Relaxed structures: BaSi

In BaSi, every Si atom was replaced by Ge or Sn. Each began in the structure of BaSi, and the atoms and the lattice relaxed within its symmetry.

BaSi (Cmcm), relaxed in PBE+D3 (GPAW):
{"group": "Cmcm", "cell": {"a": 5.009, "b": 11.975, "c": 4.1}, "sites": [["Ba", "4c", 0, 0.1419, 0.75], ["Si", "4c", 0, 0.4419, 0.75]]}

BaSi (Cmcm), relaxed in LDA (SIESTA):
{"group": "Cmcm", "cell": {"a": 4.884, "b": 11.873, "c": 4.047}, "sites": [["Ba", "4c", 0, 0.1435, 0.75], ["Si", "4c", 0, 0.4414, 0.75]]}

BaGe (Cmcm), relaxed in PBE+D3 (GPAW):
{"group": "Cmcm", "cell": {"a": 5.058, "b": 12.028, "c": 4.28}, "sites": [["Ba", "4c", 0, 0.1393, 0.75], ["Ge", "4c", 0, 0.4352, 0.75]]}

BaGe (Cmcm), relaxed in r2SCAN (our DFT code):
{"group": "Cmcm", "cell": {"a": 5.089, "b": 12.03, "c": 4.324}, "sites": [["Ba", "4c", 0, 0.1363, 0.75], ["Ge", "4c", 0, 0.4359, 0.75]]}

BaGe (Cmcm), relaxed in LDA (SIESTA):
{"group": "Cmcm", "cell": {"a": 4.924, "b": 11.887, "c": 4.209}, "sites": [["Ba", "4c", 0, 0.1403, 0.75], ["Ge", "4c", 0, 0.4345, 0.75]]}

BaSn (Cmcm), relaxed in PBE+D3 (GPAW):
{"group": "Cmcm", "cell": {"a": 5.337, "b": 12.579, "c": 4.669}, "sites": [["Ba", "4c", 0, 0.1363, 0.75], ["Sn", "4c", 0, 0.4263, 0.75]]}

BaSn (Cmcm), relaxed in LDA (SIESTA):
{"group": "Cmcm", "cell": {"a": 5.2, "b": 12.422, "c": 4.574}, "sites": [["Ba", "4c", 0, 0.1373, 0.75], ["Sn", "4c", 0, 0.4256, 0.75]]}

BaGe (Cmcm), held on the lattice of BaSi, relaxed in PBE+D3 (GPAW):
{"group": "Cmcm", "cell": {"a": 5.009, "b": 11.975, "c": 4.099}, "sites": [["Ba", "4c", 0, 0.1422, 0.75], ["Ge", "4c", 0, 0.4348, 0.75]]}

BaGe (Cmcm), held on the lattice of BaSi, relaxed in r2SCAN (our DFT code):
{"group": "Cmcm", "cell": {"a": 5.067, "b": 12.021, "c": 4.151}, "sites": [["Ba", "4c", 0, 0.1386, 0.75], ["Ge", "4c", 0, 0.4358, 0.75]]}

BaGe (Cmcm), held on the lattice of BaSi, relaxed in LDA (SIESTA):
{"group": "Cmcm", "cell": {"a": 4.885, "b": 11.872, "c": 4.046}, "sites": [["Ba", "4c", 0, 0.1431, 0.75], ["Ge", "4c", 0, 0.4343, 0.75]]}
